Relaxed structures: Fe3B4

Films of Fe3B4 with (010) faces were cut to different thicknesses. Each has the bulk's composition, and bare surfaces. The in-plane lattice was held at the bulk's, and all atoms relaxed.

The (010) surface of Fe3B4 (Immm), 4.4 Å film, spin-polarized, relaxed in PBEsol:
21
Lattice="12.5878 0 0 0 2.8215 0 0 0 15.957" pbc="T T F"
B 4.506 0 6.496
B 8.082 0 6.496
B 0.84 1.411 6.459
B 11.748 1.411 6.459
Fe 2.39 0 6.632
Fe 10.198 0 6.632
Fe 6.294 1.411 6.674
Fe 0 0 7.978
B 5.446 0 7.978
B 7.141 0 7.978
B 1.782 1.411 7.978
Fe 3.957 1.411 7.978
Fe 8.631 1.411 7.978
B 10.806 1.411 7.978
Fe 2.39 0 9.325
Fe 10.198 0 9.325
Fe 6.294 1.411 9.283
B 4.506 0 9.461
B 8.082 0 9.461
B 0.84 1.411 9.498
B 11.748 1.411 9.498

The (010) surface of Fe3B4 (Immm), 5.9 Å film, spin-polarized, relaxed in PBEsol:
28
Lattice="12.5878 0 0 0 2.8215 0 0 0 17.4355" pbc="T T F"
B 0.831 1.411 6.4
B 11.757 1.411 6.4
Fe 2.427 0.001 6.619
B 4.511 0.001 6.557
B 8.077 0.001 6.557
Fe 10.161 0.001 6.619
Fe 6.294 1.411 6.76
B 1.818 1.411 7.88
B 10.77 1.411 7.88
Fe 0 0.001 7.977
B 5.442 0.001 8.041
B 7.146 0.001 8.041
Fe 3.976 1.411 8.017
Fe 8.612 1.411 8.017
Fe 2.318 0.001 9.418
Fe 10.27 0.001 9.418
B 0.852 1.411 9.395
B 11.735 1.411 9.395
Fe 6.294 1.411 9.459
B 4.476 0.001 9.556
B 8.112 0.001 9.556
Fe 0 0 10.675
Fe 3.867 1.411 10.817
Fe 8.72 1.411 10.817
B 1.783 1.411 10.878
B 10.805 1.411 10.878
B 5.463 0.001 11.036
B 7.125 0.001 11.036

The (010) surface of Fe3B4 (Immm), 7.4 Å film, spin-polarized, relaxed in PBEsol:
35
Lattice="12.5878 0 0 0 2.8215 0 0 0 18.914" pbc="T T F"
B 4.487 0.001 6.525
B 8.101 0.001 6.525
B 0.83 1.411 6.456
B 11.758 1.411 6.456
Fe 2.397 0.001 6.643
Fe 10.191 0.001 6.643
Fe 6.294 1.411 6.719
B 1.827 1.411 7.934
B 10.76 1.411 7.934
B 5.44 0.001 7.989
B 7.148 0.001 7.989
Fe 3.966 1.411 7.99
Fe 8.622 1.411 7.99
Fe 0 0.001 8.057
Fe 2.298 0.001 9.457
B 4.433 0.001 9.457
B 8.155 0.001 9.457
Fe 10.29 0.001 9.457
B 0.86 1.411 9.457
Fe 6.294 1.411 9.457
B 11.728 1.411 9.457
Fe 0 0.001 10.857
B 5.44 0.001 10.925
B 7.148 0.001 10.925
Fe 3.966 1.411 10.924
Fe 8.622 1.411 10.924
B 1.827 1.411 10.98
B 10.76 1.411 10.98
Fe 6.294 1.411 12.195
Fe 2.397 0.001 12.271
Fe 10.191 0.001 12.271
B 4.487 0.001 12.389
B 8.101 0.001 12.389
B 0.83 1.411 12.458
B 11.758 1.411 12.458
